Relaxed structures: MnCo2Zn3

In MnCo2Zn3, every Mn atom was replaced by Ti, Cr or Fe. Each began in the structure of MnCo2Zn3, and the atoms and the lattice relaxed within its symmetry.

TiCo2Zn3 (Cmmm), held on the lattice of MnCo2Zn3, relaxed in PBEsol (VASP):
{"group": "Cmmm", "cell": {"a": 3.622, "b": 10.843, "c": 3.661}, "sites": [["Co", "4i", 0, 0.3401, 0], ["Ti", "2a", 0, 0, 0], ["Zn", "2c", 0, 0.5, 0.5], ["Zn", "4j", 0, 0.175, 0.5]]}
